Orthorhombic Hf2Nb3 from first principles

The starting structure is that of Nb (Im-3m), with 2/5 of the Nb replaced by Hf in one ordered arrangement.

We optimised the atoms and lattice with plane-wave PBE in Quantum ESPRESSO, keeping the symmetry. For comparison we relaxed it with the machine-learned potential PET-MAD-S 1.6.

Computing times, on virtual CPUs of a shared server
Method | k-points | One run
PBE (Quantum ESPRESSO) | 13×13×13 | 2.4 min on 16 CPUs
PET-MAD-S 1.6 | n/a | under 1 s on 1 CPU
One run is the wall time to compute the 5-atom cell from scratch, at fixed geometry with those k-points, plus any analysis of its bands, orbitals and charges, which differs between methods.

The density of states is a broadened average over interpolated bands, and can be 20% or more from the value at the Fermi level itself.

The crystal is orthorhombic (Fmmm). Its primitive cell in fractional coordinates:
a, b, c = 2.99, 2.99, 11.91 Å; α, β, γ = 94.61°, 85.39°, 68.91°
Nb 0.7948 0.2052 0.4104
Nb 0.2052 0.7948 0.5896
Nb 0 0 0
Hf 0.399 0.601 0.2019
Hf 0.601 0.399 0.7981

At 0 K, PET-MAD-S 1.6 finds it unstable, with imaginary vibration at the zone centre (down to 49i cm⁻¹). In PBE it is unstable against its elements.

Formation energy (eV/atom): PBE gives 0.103, PET-MAD-S 1.6 gives 0.104
Volume per atom (Å³): PBE gives 19.67, PET-MAD-S 1.6 gives 19.64
Density of states at E_F (states/eV per atom): PBE gives 1.59

It has no band gap in PBE, and the states at the Fermi level are mainly Nb d and Hf d.